Relaxed structures: Ge2SiC

The amount of P in Ge2SiC was varied, by putting it in place of one C atom in cells of 64, 32 and 16 atoms. In each cell the atoms and the lattice relaxed.

Ge2SiC (Pmm2), relaxed in RPBE (VASP):
{"group": "Pmm2", "cell": {"a": 3.232, "b": 3.855, "c": 5.4}, "sites": [["C", "1a", 0, 0, 0.5076], ["Ge", "1b", 0, 0.5, 0.3291], ["Ge", "1d", 0.5, 0.5, 0.9652], ["Si", "1c", 0.5, 0, 0.6982]]}

P substituting for C in Ge2SiC (Pmm2), 6.25% P, relaxed in r2SCAN (our DFT code) (doubtful: the cells may differ in a second way, such as a distortion that only some of them made, so their differences needn't come from the stated change):
{"group": "Imm2", "cell": {"a": 14.077, "b": 14.435, "c": 10.243}, "sites": [["C", "2a", 0, 0, 0.2441], ["C", "2b", 0, 0.5, 0.2442], ["C", "2b", 0, 0.5, 0.7433], ["C", "4c", 0.2422, 0.5, 0.2439], ["C", "4c", 0.2495, 0, 0.2432], ["C", "4d", 0, 0.249, 0.2444], ["C", "4d", 0, 0.2556, 0.7444], ["C", "8e", 0.2487, 0.2485, 0.7439], ["Ge", "4d", 0, 0.1235, 0.3521], ["Ge", "4d", 0, 0.1442, 0.8667], ["Ge", "4d", 0, 0.3743, 0.3524], ["Ge", "4d", 0, 0.3783, 0.8522], ["Ge", "8e", 0.1247, 0.3752, 0.0052], ["Ge", "8e", 0.125, 0.375, 0.5052], ["Ge", "8e", 0.1263, 0.1278, 0.5025], ["Ge", "8e", 0.1284, 0.1259, 0.0087], ["Ge", "8e", 0.2489, 0.3735, 0.8505], ["Ge", "8e", 0.2494, 0.3752, 0.3517], ["P", "2a", 0, 0, 0.7483], ["Si", "4c", 0.1208, 0.5, 0.148], ["Si", "4c", 0.124, 0, 0.149], ["Si", "4c", 0.1255, 0.5, 0.6475], ["Si", "4c", 0.1459, 0, 0.6347], ["Si", "8e", 0.125, 0.2506, 0.6486], ["Si", "8e", 0.1265, 0.2508, 0.1497]]}

P substituting for C in Ge2SiC (Pmm2), 6.25% P, relaxed in PBE (our DFT code) (doubtful: the cells may differ in a second way, such as a distortion that only some of them made, so their differences needn't come from the stated change):
{"group": "Imm2", "cell": {"a": 13.865, "b": 14.737, "c": 10.448}, "sites": [["C", "2a", 0, 0, 0.2441], ["C", "2b", 0, 0.5, 0.2446], ["C", "2b", 0, 0.5, 0.743], ["C", "4c", 0.2427, 0.5, 0.2439], ["C", "4c", 0.2495, 0, 0.243], ["C", "4d", 0, 0.2488, 0.2441], ["C", "4d", 0, 0.2572, 0.7441], ["C", "8e", 0.249, 0.2482, 0.7442], ["Ge", "4d", 0, 0.1237, 0.3476], ["Ge", "4d", 0, 0.1461, 0.8633], ["Ge", "4d", 0, 0.3741, 0.3479], ["Ge", "4d", 0, 0.379, 0.848], ["Ge", "8e", 0.1248, 0.3751, 0.0087], ["Ge", "8e", 0.1252, 0.3752, 0.508], ["Ge", "8e", 0.1264, 0.128, 0.5058], ["Ge", "8e", 0.1291, 0.1261, 0.0117], ["Ge", "8e", 0.2488, 0.3735, 0.8457], ["Ge", "8e", 0.2495, 0.3756, 0.347], ["P", "2a", 0, 0, 0.7525], ["Si", "4c", 0.1209, 0.5, 0.149], ["Si", "4c", 0.1241, 0, 0.1497], ["Si", "4c", 0.1256, 0.5, 0.6484], ["Si", "4c", 0.1444, 0, 0.6358], ["Si", "8e", 0.1253, 0.251, 0.6495], ["Si", "8e", 0.1263, 0.2507, 0.1509]]}

P substituting for C in Ge2SiC (Pmm2), 12.5% P, relaxed in r2SCAN (our DFT code) (doubtful: the cells may differ in a second way, such as a distortion that only some of them made, so their differences needn't come from the stated change):
{"group": "Fmm2", "cell": {"a": 14.168, "b": 14.617, "c": 10.224}, "sites": [["C", "4a", 0, 0, 0.7557], ["C", "8b", 0.25, 0.25, 0.256], ["C", "8c", 0, 0.2415, 0.7552], ["C", "8d", 0.2406, 0, 0.757], ["Ge", "8c", 0, 0.12, 0.6461], ["Ge", "8c", 0, 0.146, 0.1363], ["Ge", "16e", 0.1263, 0.1275, 0.4949], ["Ge", "16e", 0.1277, 0.1257, 0.9941], ["Ge", "16e", 0.2489, 0.1263, 0.6505], ["P", "4a", 0, 0, 0.2498], ["Si", "8d", 0.1197, 0, 0.8535], ["Si", "8d", 0.1462, 0, 0.3635], ["Si", "16e", 0.1267, 0.2484, 0.8503]]}

P substituting for C in Ge2SiC (Pmm2), 12.5% P, relaxed in PBE (our DFT code) (doubtful: the cells may differ in a second way, such as a distortion that only some of them made, so their differences needn't come from the stated change):
{"group": "Fmm2", "cell": {"a": 14.229, "b": 14.781, "c": 10.342}, "sites": [["C", "4a", 0, 0, 0.756], ["C", "8b", 0.25, 0.25, 0.2563], ["C", "8c", 0, 0.2411, 0.7555], ["C", "8d", 0.2403, 0, 0.7573], ["Ge", "8c", 0, 0.1199, 0.647], ["Ge", "8c", 0, 0.1464, 0.1371], ["Ge", "16e", 0.1264, 0.1277, 0.4938], ["Ge", "16e", 0.128, 0.1256, 0.9933], ["Ge", "16e", 0.2487, 0.1262, 0.6521], ["P", "4a", 0, 0, 0.2498], ["Si", "8d", 0.1196, 0, 0.8529], ["Si", "8d", 0.1466, 0, 0.3632], ["Si", "16e", 0.1267, 0.2481, 0.8496]]}

P substituting for C in Ge2SiC (Pmm2), 25% P, relaxed in r2SCAN (our DFT code) (doubtful: the cells may differ in a second way, such as a distortion that only some of them made, so their differences needn't come from the stated change):
{"group": "Fmm2", "cell": {"a": 7.367, "b": 14.607, "c": 10.186}, "sites": [["C", "4a", 0, 0, 0.7552], ["C", "8c", 0, 0.2359, 0.7567], ["Ge", "8b", 0.25, 0.25, 0.153], ["Ge", "8d", 0.2199, 0, 0.633], ["Ge", "16e", 0.2477, 0.1295, 0.995], ["P", "4a", 0, 0, 0.2574], ["Si", "8c", 0, 0.1186, 0.8508], ["Si", "8c", 0, 0.1533, 0.3602]]}

P substituting for C in Ge2SiC (Pmm2), 25% P, relaxed in PBE (our DFT code) (doubtful: the cells may differ in a second way, such as a distortion that only some of them made, so their differences needn't come from the stated change):
{"group": "Fmm2", "cell": {"a": 7.424, "b": 14.743, "c": 10.296}, "sites": [["C", "4a", 0, 0, 0.7552], ["C", "8c", 0, 0.2347, 0.7572], ["Ge", "8b", 0.25, 0.25, 0.1541], ["Ge", "8d", 0.2201, 0, 0.6331], ["Ge", "16e", 0.2472, 0.1298, 0.9944], ["P", "4a", 0, 0, 0.2593], ["Si", "8c", 0, 0.1179, 0.8497], ["Si", "8c", 0, 0.1549, 0.3599]]}

P substituting for C in Ge2SiC (Pmm2), 25% P, relaxed in RPBE (VASP) (doubtful: the cells may differ in a second way, such as a distortion that only some of them made, so their differences needn't come from the stated change):
{"group": "Fmm2", "cell": {"a": 7.506, "b": 14.857, "c": 10.408}, "sites": [["C", "4a", 0, 0, 0.756], ["C", "8c", 0, 0.2347, 0.758], ["Ge", "8b", 0.25, 0.25, 0.1541], ["Ge", "8d", 0.2204, 0, 0.6331], ["Ge", "16e", 0.2475, 0.1299, 0.9939], ["P", "4a", 0, 0, 0.2591], ["Si", "8c", 0, 0.118, 0.8498], ["Si", "8c", 0, 0.155, 0.3596]]}
